Relaxed structures: ScInN2

In ScInN2, a fraction x of the In atoms was replaced by Ga. Every composition used one cell of 12 atoms with 3 of these sites, and the atoms and the lattice relaxed.

ScInN2 (P3m1), relaxed in PBE (our DFT code):
{"group": "P3m1", "cell": {"a": 3.561, "c": 5.552}, "sites": [["In", "1a", 0, 0, 0.5008], ["N", "1a", 0, 0, 0.104], ["N", "1c", "2/3", "1/3", 0.6278], ["Sc", "1c", "2/3", "1/3", 0.0074]]}

ScInN2 (P3m1), relaxed in r2SCAN+D3(BJ) (our DFT code):
{"group": "P3m1", "cell": {"a": 3.538, "c": 5.454}, "sites": [["In", "1a", 0, 0, 0.4971], ["N", "1a", 0, 0, 0.8962], ["N", "1c", "2/3", "1/3", 0.3755], ["Sc", "1c", "2/3", "1/3", 0.9912]]}

ScInN2 (P3m1), relaxed in PBEsol (CP2K):
{"group": "P3m1", "cell": {"a": 3.545, "c": 5.493}, "sites": [["In", "1a", 0, 0, 0.5015], ["N", "1a", 0, 0, 0.1023], ["N", "1c", "2/3", "1/3", 0.6277], ["Sc", "1c", "2/3", "1/3", 0.0085]]}

Sc3In2GaN6 (R3), relaxed in r2SCAN+D3(BJ) (our DFT code):
{"group": "R3", "cell": {"a": 6.039, "c": 15.95}, "sites": [["Ga", "3a", 0, 0, 0.1688], ["In", "3a", 0, 0, 0.5001], ["In", "3a", 0, 0, 0.8261], ["N", "3a", 0, 0, 0.2926], ["N", "3a", 0, 0, 0.6365], ["N", "3a", 0, 0, 0.9611], ["N", "9b", 0.0049, 0.6951, 0.1287], ["Sc", "9b", 0.0025, 0.6622, 0.6629]]}

Sc3In2GaN6 (R3), relaxed in PBEsol (CP2K):
{"group": "R3", "cell": {"a": 6.05, "c": 16.083}, "sites": [["Ga", "3a", 0, 0, 0.1692], ["In", "3a", 0, 0, 0.5003], ["In", "3a", 0, 0, 0.8269], ["N", "3a", 0, 0, 0.2929], ["N", "3a", 0, 0, 0.6365], ["N", "3a", 0, 0, 0.9621], ["N", "9b", 0.0046, 0.6951, 0.1275], ["Sc", "9b", 0.0022, 0.6625, 0.6632]]}

Sc3InGa2N6 (R3), relaxed in r2SCAN+D3(BJ) (our DFT code):
{"group": "R3", "cell": {"a": 5.926, "c": 15.777}, "sites": [["Ga", "3a", 0, 0, 0.1635], ["Ga", "3a", 0, 0, 0.5004], ["In", "3a", 0, 0, 0.8389], ["N", "3a", 0, 0, 0.0382], ["N", "3a", 0, 0, 0.3773], ["N", "3a", 0, 0, 0.7034], ["N", "9b", 0.0026, 0.6399, 0.869], ["Sc", "9b", 0.0028, 0.6724, 0.3371]]}

ScGaN2 (P3m1), relaxed in r2SCAN+D3(BJ) (our DFT code):
{"group": "P3m1", "cell": {"a": 3.356, "c": 5.228}, "sites": [["Ga", "1a", 0, 0, 0.5011], ["N", "1a", 0, 0, 0.8715], ["N", "1c", "2/3", "1/3", 0.398], ["Sc", "1c", "2/3", "1/3", 0.9893]]}
